Relaxed structures: GaAlAsSb

Films of GaAlAsSb with (11-20) faces were cut to different thicknesses. Each has the bulk's composition, and bare surfaces. Indices refer to the conventional cell of the ordered crystal (R3m). The in-plane lattice was held at the bulk's, and all atoms relaxed.

GaAlAsSb (R3m), relaxed in r2SCAN+D4:
{"group": "R3m", "cell": {"a": 4.17, "c": 40.876}, "sites": [["Al", "3a", 0, 0, 0.0049], ["Al", "3a", 0, 0, 0.495], ["As", "3a", 0, 0, 0.0649], ["As", "3a", 0, 0, 0.8104], ["Ga", "3a", 0, 0, 0.2501], ["Ga", "3a", 0, 0, 0.7502], ["Sb", "3a", 0, 0, 0.3144], ["Sb", "3a", 0, 0, 0.5601]]}

The (11-20) surface of GaAlAsSb (R3m), 4.2 Å film, relaxed in r2SCAN:
16
Lattice="13.8951 0.0012 0 -1.2622 7.1411 0 0 0 15.0885" pbc="T T F"
Sb 9.33 0.322 6.114
Sb 11.965 5.506 6.075
As 5.516 2.082 6.426
As 1.85 3.752 6.428
Ga 9.561 5.563 7.185
Al 6.929 0.284 7.262
Ga 3.266 1.989 7.315
Al -0.412 3.715 7.323
Al 0.219 0.145 7.765
Al 6.298 3.855 7.826
Ga 2.635 5.56 7.773
Ga 10.193 1.992 7.904
As 2.481 0.182 8.661
As 4.885 5.652 8.662
Sb 12.596 1.936 9.013
Sb 8.699 3.892 8.975

The (11-20) surface of GaAlAsSb (R3m), 4.2 Å film, relaxed in PBEsol:
16
Lattice="13.8563 0 0 -1.2592 7.1244 0 0 0 15.0885" pbc="T T F"
Sb 9.3 0.294 6.108
Sb 11.924 5.492 6.07
As 5.499 2.072 6.393
As 1.844 3.747 6.405
Ga 9.539 5.546 7.212
Al 6.913 0.29 7.286
Ga 3.258 1.988 7.319
Al -0.408 3.725 7.342
Al 0.221 0.163 7.746
Al 6.283 3.853 7.803
Ga 2.628 5.55 7.77
Ga 10.169 1.984 7.877
As 2.473 0.185 8.684
As 4.87 5.634 8.695
Sb 12.554 1.93 9.018
Sb 8.67 3.856 8.98

The (11-20) surface of GaAlAsSb (R3m), 4.2 Å film, relaxed in r2SCAN+D4:
16
Lattice="13.8298 -0.0008 0 -1.2572 7.1132 0 0 0 15.0885" pbc="T T F"
Sb 9.288 0.32 6.103
Sb 11.908 5.482 6.065
As 5.492 2.076 6.415
As 1.84 3.738 6.417
Ga 9.514 5.538 7.184
Al 6.897 0.283 7.261
Ga 3.25 1.979 7.313
Al -0.413 3.698 7.323
Al 0.215 0.142 7.766
Al 6.269 3.84 7.828
Ga 2.621 5.536 7.776
Ga 10.143 1.981 7.904
As 2.469 0.181 8.672
As 4.863 5.633 8.674
Sb 12.537 1.925 9.023
Sb 8.66 3.877 8.986

The (11-20) surface of GaAlAsSb (R3m), 6.3 Å film, relaxed in r2SCAN:
24
Lattice="13.8951 0.0012 0 -1.2622 7.1411 0 0 0 17.1771" pbc="T T F"
Sb 9.372 0.497 6.129
Sb 12.117 5.873 6.119
As 5.585 2.204 6.401
As 2.013 4.01 6.397
Ga 9.581 5.565 6.796
Al -0.361 3.781 6.868
Al 6.865 0.199 6.964
Ga 3.249 1.994 7
As 2.494 0.246 8.589
Ga 9.936 1.481 8.589
Sb 12.58 2.008 8.589
Al 6.043 3.332 8.589
Sb 8.695 3.835 8.589
Ga 2.449 5.164 8.589
As 4.913 5.613 8.589
Al -1.202 6.857 8.589
Al 6.865 0.199 10.213
Ga 3.249 1.994 10.177
Al -0.361 3.781 10.309
Ga 9.581 5.565 10.381
As 5.585 2.204 10.776
As 2.013 4.01 10.78
Sb 9.372 0.497 11.048
Sb 12.117 5.873 11.058

The (11-20) surface of GaAlAsSb (R3m), 6.3 Å film, relaxed in PBEsol:
24
Lattice="13.8563 0 0 -1.2592 7.1244 0 0 0 17.1771" pbc="T T F"
Sb 9.354 0.503 6.129
Sb 12.078 5.862 6.118
As 5.574 2.21 6.384
As 2.014 4.018 6.39
Ga 9.55 5.553 6.819
Al -0.358 3.785 6.905
Al 6.856 0.21 6.989
Ga 3.241 1.998 7.014
As 2.484 0.241 8.589
Ga 9.901 1.449 8.589
Sb 12.54 1.978 8.589
Al 6.01 3.299 8.589
Sb 8.661 3.805 8.589
Ga 2.436 5.144 8.589
As 4.9 5.587 8.589
Al -1.204 6.806 8.589
Al 6.856 0.21 10.188
Ga 3.241 1.998 10.163
Al -0.358 3.785 10.272
Ga 9.55 5.553 10.358
As 5.574 2.21 10.793
As 2.014 4.018 10.787
Sb 9.354 0.503 11.048
Sb 12.078 5.862 11.059

The (11-20) surface of GaAlAsSb (R3m), 6.3 Å film, relaxed in r2SCAN+D4:
24
Lattice="13.8298 -0.0008 0 -1.2572 7.1132 0 0 0 17.1771" pbc="T T F"
Sb 9.33 0.498 6.125
Sb 12.061 5.851 6.115
As 5.562 2.199 6.399
As 2.005 4 6.395
Ga 9.533 5.54 6.793
Al -0.362 3.764 6.867
Al 6.832 0.194 6.961
Ga 3.232 1.985 6.998
As 2.482 0.246 8.589
Ga 9.886 1.467 8.589
Sb 12.52 1.996 8.589
Al 6.013 3.316 8.589
Sb 8.655 3.819 8.589
Ga 2.436 5.143 8.589
As 4.892 5.59 8.589
Al -1.199 6.822 8.589
Al 6.832 0.194 10.216
Ga 3.232 1.985 10.179
Al -0.362 3.764 10.31
Ga 9.533 5.54 10.384
As 5.562 2.199 10.778
As 2.005 4 10.782
Sb 9.33 0.498 11.052
Sb 12.061 5.851 11.062

The (11-20) surface of GaAlAsSb (R3m), 8.4 Å film, relaxed in r2SCAN:
32
Lattice="13.8951 0.0012 0 -1.2622 7.1411 0 0 0 19.2656" pbc="T T F"
Sb 12.117 5.867 6.007
Sb 9.348 0.492 6.061
As 5.58 2.201 6.444
As 2.041 4.022 6.437
Ga 9.608 5.639 6.842
Al -0.331 3.867 6.943
Al 6.901 0.248 7.097
Ga 3.273 2.029 7.145
Ga 10.021 1.615 8.391
Al -1.177 6.956 8.389
Al 6.092 3.432 8.513
Ga 2.476 5.239 8.544
Sb 12.631 2.087 8.622
Sb 8.732 3.912 8.615
As 2.507 0.293 8.663
As 4.927 5.667 8.677
As 5.559 2.097 10.589
As 1.876 3.863 10.603
Sb 12 5.657 10.644
Sb 9.363 0.342 10.651
Ga 3.107 1.668 10.721
Al 5.461 7.002 10.752
Al -0.546 3.385 10.877
Ga 9.39 5.186 10.874
Ga 2.642 5.6 12.121
Al 6.27 3.819 12.168
Al 0.3 0.297 12.323
Ga 10.239 2.069 12.424
As 2.672 0.451 12.829
As 4.949 5.771 12.821
Sb 8.717 4.063 13.205
Sb 12.748 2.297 13.259

The (11-20) surface of GaAlAsSb (R3m), 8.4 Å film, relaxed in PBEsol:
32
Lattice="13.8563 0 0 -1.2592 7.1244 0 0 0 19.2656" pbc="T T F"
Sb 12.078 5.85 5.996
Sb 9.325 0.492 6.06
As 5.569 2.201 6.426
As 2.04 4.022 6.434
Ga 9.585 5.637 6.874
Al -0.329 3.878 6.995
Al 6.898 0.267 7.144
Ga 3.268 2.033 7.169
Ga 9.989 1.602 8.386
Al -1.182 6.925 8.373
Al 6.072 3.411 8.508
Ga 2.462 5.223 8.55
Sb 12.591 2.069 8.645
Sb 8.706 3.896 8.629
As 2.494 0.287 8.672
As 4.911 5.642 8.692
Sb 9.335 0.334 10.637
As 5.541 2.08 10.574
As 1.864 3.849 10.594
Sb 11.961 5.631 10.62
Ga 3.092 1.661 10.716
Al 5.442 6.973 10.757
Al -0.553 3.363 10.892
Ga 9.36 5.164 10.88
Al 6.268 3.829 12.122
Ga 2.639 5.595 12.097
Al 0.301 0.316 12.27
Ga 10.215 2.074 12.392
As 2.67 0.46 12.832
As 4.94 5.763 12.84
Sb 8.695 4.054 13.206
Sb 12.707 2.287 13.27

The (11-20) surface of GaAlAsSb (R3m), 8.4 Å film, relaxed in r2SCAN+D4:
32
Lattice="13.8298 -0.0008 0 -1.2572 7.1132 0 0 0 19.2656" pbc="T T F"
Sb 12.061 5.846 6.003
Sb 9.305 0.49 6.056
As 5.556 2.194 6.441
As 2.035 4.011 6.436
Ga 9.562 5.616 6.847
Al -0.331 3.853 6.946
Al 6.869 0.245 7.1
Ga 3.256 2.021 7.148
Ga 9.971 1.603 8.388
Al -1.175 6.924 8.386
Al 6.062 3.416 8.512
Ga 2.462 5.218 8.546
Sb 12.571 2.076 8.627
Sb 8.692 3.895 8.62
As 2.494 0.291 8.668
As 4.905 5.644 8.683
Sb 9.32 0.339 10.645
As 5.534 2.088 10.583
As 1.865 3.848 10.597
Sb 11.942 5.633 10.639
Ga 3.091 1.661 10.72
Al 5.433 6.973 10.754
Al -0.547 3.368 10.879
Ga 9.343 5.16 10.878
Ga 2.628 5.578 12.117
Al 6.241 3.802 12.166
Al 0.297 0.296 12.319
Ga 10.191 2.059 12.419
As 2.663 0.454 12.83
As 4.927 5.75 12.824
Sb 8.676 4.047 13.21
Sb 12.689 2.289 13.263

The (11-20) surface of GaAlAsSb (R3m), 10.4 Å film, relaxed in r2SCAN:
40
Lattice="13.8951 0.0012 0 -1.2622 7.1411 0 0 0 21.3541" pbc="T T F"
Sb 12.144 5.93 6.015
Sb 9.345 0.523 6.066
As 5.602 2.229 6.494
As 2.074 4.061 6.475
Ga 9.619 5.667 6.786
Al -0.312 3.904 6.881
Al 6.909 0.259 7.105
Ga 3.294 2.059 7.161
Ga 10.014 1.629 8.415
Al -1.156 6.991 8.419
Sb 12.627 2.103 8.502
Sb 8.731 3.921 8.521
Al 6.092 3.439 8.589
Ga 2.483 5.245 8.615
As 2.524 0.307 8.666
As 4.926 5.67 8.674
Sb 9.366 0.377 10.677
Ga 3.103 1.694 10.677
As 5.564 2.145 10.677
Al -0.52 3.445 10.677
As 1.916 3.925 10.677
Ga 9.454 5.256 10.677
Sb 12.053 5.732 10.677
Al 5.463 7.04 10.677
As 2.524 0.307 12.688
Ga 2.483 5.245 12.739
As 4.926 5.67 12.68
Al 6.092 3.439 12.765
Sb 8.731 3.921 12.833
Ga 10.014 1.629 12.939
Sb 12.627 2.103 12.852
Al -1.156 6.991 12.935
Al 6.909 0.259 14.249
Ga 3.294 2.059 14.193
Al -0.312 3.904 14.473
Ga 9.619 5.667 14.568
As 5.602 2.229 14.86
As 2.074 4.061 14.879
Sb 9.345 0.523 15.288
Sb 12.144 5.93 15.34

The (11-20) surface of GaAlAsSb (R3m), 10.4 Å film, relaxed in PBEsol:
40
Lattice="13.8563 0 0 -1.2592 7.1244 0 0 0 21.3541" pbc="T T F"
Sb 12.107 5.922 6.015
Sb 9.327 0.531 6.075
As 5.595 2.234 6.484
As 2.076 4.059 6.475
Ga 9.596 5.664 6.815
Al -0.31 3.914 6.925
Al 6.908 0.277 7.149
Ga 3.292 2.06 7.187
Ga 9.98 1.615 8.422
Al -1.161 6.961 8.419
Sb 12.584 2.087 8.512
Sb 8.703 3.906 8.528
Al 6.071 3.42 8.593
Ga 2.469 5.227 8.621
As 2.513 0.299 8.674
As 4.908 5.645 8.679
Sb 9.335 0.372 10.677
Ga 3.088 1.688 10.677
As 5.545 2.132 10.677
Al -0.521 3.43 10.677
As 1.911 3.913 10.677
Ga 9.426 5.24 10.677
Sb 12.018 5.715 10.677
Al 5.443 7.015 10.677
As 2.513 0.299 12.68
Ga 2.469 5.227 12.733
As 4.908 5.645 12.675
Sb 12.584 2.087 12.843
Al 6.071 3.42 12.761
Sb 8.703 3.906 12.826
Ga 9.98 1.615 12.932
Al -1.161 6.961 12.935
Al 6.908 0.277 14.205
Ga 3.292 2.06 14.167
Al -0.31 3.914 14.429
Ga 9.596 5.664 14.539
As 5.595 2.234 14.87
As 2.076 4.059 14.879
Sb 9.327 0.531 15.279
Sb 12.107 5.922 15.339

The (11-20) surface of GaAlAsSb (R3m), 10.4 Å film, relaxed in r2SCAN+D4:
40
Lattice="13.8298 -0.0008 0 -1.2572 7.1132 0 0 0 21.3541" pbc="T T F"
Sb 12.089 5.911 6.015
Sb 9.303 0.523 6.068
As 5.579 2.223 6.496
As 2.068 4.05 6.479
Ga 9.574 5.642 6.792
Al -0.313 3.889 6.885
Al 6.877 0.254 7.11
Ga 3.278 2.05 7.168
Ga 9.964 1.617 8.42
Al -1.154 6.96 8.421
Sb 12.566 2.093 8.508
Sb 8.689 3.905 8.528
Al 6.062 3.423 8.594
Ga 2.469 5.223 8.621
As 2.512 0.305 8.673
As 4.903 5.646 8.681
Sb 9.321 0.374 10.677
Ga 3.087 1.687 10.677
As 5.538 2.136 10.677
Al -0.519 3.429 10.677
As 1.907 3.908 10.677
Ga 9.409 5.233 10.677
Sb 11.997 5.709 10.677
Al 5.434 7.011 10.677
As 2.512 0.305 12.681
Ga 2.469 5.223 12.733
As 4.903 5.646 12.673
Sb 12.566 2.093 12.846
Al 6.062 3.423 12.761
Sb 8.689 3.905 12.826
Ga 9.964 1.617 12.934
Al -1.154 6.96 12.933
Al 6.877 0.254 14.244
Ga 3.278 2.05 14.186
Al -0.313 3.889 14.469
Ga 9.574 5.642 14.562
As 5.579 2.223 14.858
As 2.068 4.05 14.875
Sb 9.303 0.523 15.286
Sb 12.089 5.911 15.339
